Relaxed structures: Ca3TaNb3N8

The amount of P in Ca3TaNb3N8 was varied, by putting it in place of one N atom (3-fold site) in cells of 30 and 15 atoms. In each cell the atoms and the lattice relaxed.

Ca3TaNb3N8 (R-3m), relaxed in PBEsol:
{"group": "R-3m", "cell": {"a": 6.214, "c": 16.738}, "sites": [["Ca", "9d", 0, 0.5, 0.5], ["N", "6c", 0, 0, 0.2607], ["N", "18h", 0.005, 0.5025, 0.7343], ["Nb", "9e", 0, 0.5, 0], ["Ta", "3a", 0, 0, 0]]}

Ca3TaNb3N8 (R-3m), relaxed in HSE06:
{"group": "R-3m", "cell": {"a": 6.23, "c": 16.836}, "sites": [["Ca", "9d", 0, 0.5, 0.5], ["N", "6c", 0, 0, 0.2611], ["N", "18h", 0.0051, 0.5026, 0.7333], ["Nb", "9e", 0, 0.5, 0], ["Ta", "3a", 0, 0, 0]]}

Ca3TaNb3N8 (R-3m), relaxed in HISS:
{"group": "R-3m", "cell": {"a": 6.217, "c": 16.807}, "sites": [["Ca", "9d", 0, 0.5, 0.5], ["N", "6c", 0, 0, 0.2613], ["N", "18h", 0.0056, 0.5028, 0.7328], ["Nb", "9e", 0, 0.5, 0], ["Ta", "3a", 0, 0, 0]]}

P substituting for N (3-fold site) in Ca3TaNb3N8 (R-3m), 6.25% P, relaxed in r2SCAN:
30
Lattice="-3.1742 5.476 0.0765 3.1553 5.4651 0 0.1438 -3.7264 -11.4036" pbc="T T T"
Ta 3.227 1.78 -11.367
Nb 1.624 -0.938 -11.286
N 0.138 -1.923 -10.242
N 1.734 0.842 -10.242
N -1.512 0.873 -10.204
N 0.077 3.599 -10.128
Ca 1.692 2.667 -8.602
Ca -1.445 2.634 -8.509
Ca 0.151 5.399 -8.509
N -1.385 4.443 -6.862
N 0.089 7.235 -6.945
N 0.16 1.787 -6.842
N 1.688 4.433 -6.842
Nb 0.101 -1.845 -5.882
Nb 1.649 0.835 -5.882
Ta 0.047 3.616 -5.681
Nb -1.454 0.839 -5.602
N 0.056 -0.032 -4.551
N -1.367 2.649 -4.59
N 0.177 5.325 -4.59
P 1.962 2.51 -4.142
Ca -1.614 4.575 -2.856
Ca -0.132 1.809 -2.698
Ca 1.523 4.675 -2.698
N -0.087 3.693 -1.185
N 1.532 6.402 -1.057
N -1.686 6.36 -1.04
N -0.04 9.21 -1.04
Nb -0.139 5.528 0.007
Nb 1.454 8.287 0.007

P substituting for N (3-fold site) in Ca3TaNb3N8 (R-3m), 6.25% P, relaxed in PBEsol:
30
Lattice="-3.1376 5.4251 0.076 3.1295 5.4204 0 0.1388 -3.6937 -11.3207" pbc="T T T"
Nb 1.636 -0.944 -11.267
Ta 3.215 1.757 -11.292
N 0.118 -1.895 -10.162
N 1.7 0.846 -10.162
N -1.49 0.86 -10.116
N 0.091 3.561 -10.047
Ca -1.44 2.625 -8.457
Ca 1.675 2.647 -8.525
Ca 0.137 5.355 -8.457
N 0.097 7.171 -6.891
N 0.146 1.772 -6.801
N -1.382 4.412 -6.821
N 1.667 4.408 -6.801
Nb -3.021 3.598 -5.745
Nb -1.497 6.237 -5.745
Nb -1.442 0.833 -5.598
Ta 0.061 3.578 -5.64
N 0.058 -0.034 -4.508
N -1.377 2.631 -4.545
N 0.162 5.298 -4.545
P 1.948 2.489 -4.087
Ca -1.598 4.536 -2.815
Ca -0.145 1.792 -2.691
Ca 1.505 4.65 -2.691
N -0.072 3.655 -1.184
N 1.516 6.352 -1.064
N -1.659 6.321 -1.044
N -0.044 9.117 -1.044
Nb -0.09 5.46 0.038
Nb 1.485 8.188 0.038

P substituting for N (3-fold site) in Ca3TaNb3N8 (R-3m), 6.25% P, relaxed in HSE06:
30
Lattice="-3.1583 5.4477 0.08 3.1388 5.4365 0 0.1496 -3.7107 -11.4026" pbc="T T T"
Ta 3.217 1.767 -11.367
Nb 1.63 -0.941 -11.299
N 0.141 -1.911 -10.247
N 1.726 0.834 -10.247
N -1.495 0.863 -10.209
N 0.086 3.575 -10.125
Ca 1.689 2.649 -8.607
Ca -1.435 2.622 -8.508
Ca 0.151 5.369 -8.508
N -1.375 4.418 -6.857
N 0.095 7.194 -6.94
N 0.165 1.768 -6.83
N 1.69 4.41 -6.83
Nb 0.105 -1.839 -5.879
Nb 1.645 0.828 -5.879
Ta 0.052 3.594 -5.679
Nb -1.442 0.832 -5.597
N 0.057 -0.033 -4.56
N -1.365 2.628 -4.597
N 0.181 5.304 -4.597
P 1.958 2.494 -4.139
Ca -1.612 4.555 -2.84
Ca -0.133 1.805 -2.693
Ca 1.509 4.649 -2.693
N -0.09 3.677 -1.184
N 1.517 6.373 -1.052
N -1.675 6.333 -1.032
N -0.044 9.157 -1.032
Nb -0.132 5.495 0.015
Nb 1.452 8.24 0.015

P substituting for N (3-fold site) in Ca3TaNb3N8 (R-3m), 6.25% P, relaxed in HISS:
30
Lattice="-3.1486 5.4357 0.0828 3.1332 5.4269 0 0.1531 -3.7063 -11.3827" pbc="T T T"
Nb 1.635 -0.944 -11.294
Ta 3.222 1.758 -11.348
N 0.14 -1.911 -10.236
N 1.725 0.834 -10.236
N -1.489 0.859 -10.199
N 0.096 3.562 -10.109
Ca 1.692 2.641 -8.592
Ca -1.428 2.617 -8.492
Ca 0.152 5.355 -8.492
N 0.11 7.172 -6.921
N 0.169 1.764 -6.807
N -1.362 4.404 -6.837
N 1.69 4.398 -6.807
Nb 0.107 -1.838 -5.863
Nb 1.645 0.827 -5.863
Ta 0.06 3.583 -5.672
Nb -1.439 0.831 -5.587
N 0.057 -0.033 -4.561
N -1.359 2.621 -4.6
N 0.184 5.293 -4.6
P 1.947 2.494 -4.134
Ca -1.61 4.547 -2.821
Ca -0.135 1.802 -2.69
Ca 1.506 4.643 -2.69
N -0.089 3.669 -1.179
N -1.674 6.322 -1.02
N 1.514 6.362 -1.041
N -0.045 9.142 -1.02
Nb -0.119 5.482 0.023
Nb 1.46 8.216 0.023

P substituting for N (3-fold site) in Ca3TaNb3N8 (R-3m), 12.5% P, relaxed in r2SCAN:
15
Lattice="3.2255 -5.5288 -0.167 3.1754 5.4999 0 -3.3586 1.9391 5.8853" pbc="T T T"
Ta 6.324 0.016 -0.153
Nb 1.593 2.747 0.108
N 3.31 -3.774 0.936
N 4.923 -0.98 0.936
N 3.118 1.866 1.091
P 1.898 -1.096 1.515
Ca 4.668 0.972 2.654
Ca 1.451 1.065 2.975
Ca 2.979 3.71 2.975
N -0.199 0.115 4.46
N 1.5 2.801 4.595
N -1.797 2.772 4.726
N -0.124 5.67 4.726
Nb -0.219 1.974 5.631
Nb 1.356 4.702 5.631

P substituting for N (3-fold site) in Ca3TaNb3N8 (R-3m), 12.5% P, relaxed in PBEsol:
15
Lattice="3.1795 -5.4734 -0.1617 3.1503 5.4565 0 -3.3143 1.9135 5.8313" pbc="T T T"
Ta 6.269 0.018 -0.15
Nb 1.582 2.725 0.06
N 3.247 -3.715 0.94
N 4.841 -0.955 0.94
N 3.097 1.85 1.093
P 1.883 -1.087 1.529
Ca 4.62 0.97 2.653
Ca 1.436 1.072 2.933
Ca 2.94 3.677 2.933
N -0.185 0.107 4.425
N 1.479 2.784 4.545
N -1.77 2.755 4.669
N -0.12 5.611 4.669
Nb -0.181 1.953 5.601
Nb 1.369 4.637 5.601

P substituting for N (3-fold site) in Ca3TaNb3N8 (R-3m), 12.5% P, relaxed in HSE06:
15
Lattice="3.2175 -5.5016 -0.1747 3.1558 5.4659 0 -3.353 1.9358 5.8968" pbc="T T T"
Ta 6.296 0.009 -0.164
Nb 1.594 2.724 0.111
N 3.3 -3.749 0.92
N 4.897 -0.984 0.92
N 3.095 1.857 1.08
P 1.896 -1.095 1.518
Ca 4.637 0.967 2.649
Ca 1.43 1.059 2.982
Ca 2.954 3.698 2.982
N -0.207 0.12 4.459
N 1.488 2.785 4.599
N -1.79 2.768 4.745
N -0.136 5.632 4.745
Nb -0.227 1.959 5.64
Nb 1.346 4.682 5.64

P substituting for N (3-fold site) in Ca3TaNb3N8 (R-3m), 12.5% P, relaxed in HISS:
15
Lattice="3.2118 -5.4914 -0.1817 3.1498 5.4556 0 -3.3534 1.9361 5.8938" pbc="T T T"
Nb 1.6 2.713 0.111
N 3.293 -3.741 0.9
N 4.886 -0.981 0.9
N 3.084 1.857 1.064
P 1.887 -1.09 1.518
Ca 4.62 0.969 2.644
Ca 1.416 1.062 2.977
Ca 2.939 3.698 2.977
N -0.207 0.12 4.45
N 1.487 2.778 4.599
N -1.793 2.766 4.754
N -0.142 5.626 4.754
Nb -0.236 1.942 5.64
Nb 1.35 4.689 5.64
Ta 2.93 1.946 5.714
